Crystal record: CaCo2BP (I4mm)

The starting structure is a calculated one from the Open Quantum Materials Database.

PBEsol: plane-wave DFT (our DFT code), gave the structure
HSE06: hybrid DFT (our DFT code), at the PBEsol geometry
SevenNet-l3i5: machine-learned potential, relaxed for itself
HSE12s: hybrid DFT (our DFT code), at the PBEsol geometry

Computing times, on virtual CPUs of a shared AMD EPYC server
Method | k-points | One run
PBEsol (our DFT code) | 11×11×11 | 36 s on 1 CPU
v2-sregTM (VASP) | 11×11×11 | not given
r2SCAN (GPAW) | 11×11×11 | not given
HSE06 (our DFT code) | 10×10×10 | 63 s on 6 CPUs
HSE12s (our DFT code) | 10×10×10 | 54 s on 6 CPUs
SevenNet-l3i5 | n/a | under 1 s on 1 CPU
PBEsol+DMFT (w2dynamics) | 10×10×10 | not given
One run is the wall time to compute the 5-atom cell from scratch, at fixed geometry with those k-points, plus any analysis of its bands, orbitals and charges, which differs between methods. DMFT's k-points and times are for primitive cells, which can have fewer atoms, and one run covers its bands and all the iterations of its loop.

The properties listed below are for a state with no moment on Co. The formation energy's elemental references include orthorhombic P. HSE06 tends to make a metal's bands too wide and its moments too large, so a GGA is often nearer to measurement. HSE12s tends to make a metal's bands too wide and its moments too large, so a GGA is often nearer to measurement. HSE12s is a refit of the screened hybrid HSE06, with more exact exchange of half the range. The density of states is a broadened average over interpolated bands, and can be 20% or more from the value at the Fermi level itself.

Property | Method and value
Formation energy (eV/atom) | PBEsol gives −0.686, SevenNet-l3i5 gives −0.664
Volume per atom (Å³) | PBEsol gives 12.97, SevenNet-l3i5 gives 13.61
Bulk modulus (GPa) | PBEsol gives 98, SevenNet-l3i5 gives 84
Density of states at E_F (states/eV per atom) | PBEsol gives 0.38, HSE06 gives 0.21, HSE12s gives 0.20
Shear modulus (GPa) | PBEsol gives 82, SevenNet-l3i5 gives 42
Debye temperature from elasticity (K) | PBEsol gives 558, SevenNet-l3i5 gives 408
Highest phonon at Γ (cm⁻¹) | PBEsol gives 535, SevenNet-l3i5 gives 539

It has no band gap in PBEsol. It has none in HSE06 or HSE12s either. Dynamical mean-field theory (PBEsol+DMFT in w2dynamics; U = 7.3 eV and J = 0.88 eV on Co d; a static U of 2 eV on P p) describes the paramagnet at 600 K. Such results depend on U and J, and some true Mott insulators stay metals. The paramagnet is a Fermi liquid. It has a mass enhancement of 1.2 and no large unscreened d moment.

At 0 K, PBEsol finds no imaginary vibration at the zone centre.

{"space_group": "I4mm (No. 107)", "abc_angstrom": [3.593, 3.593, 10.044], "angles": [90, 90, 90], "sites": [["B", "2a", 0, 0, 0.3481], ["P", "2a", 0, 0, 0.6417], ["Ca", "2a", 0, 0, 0.9997], ["Co", "4b", 0, 0.5, 0.2618]]}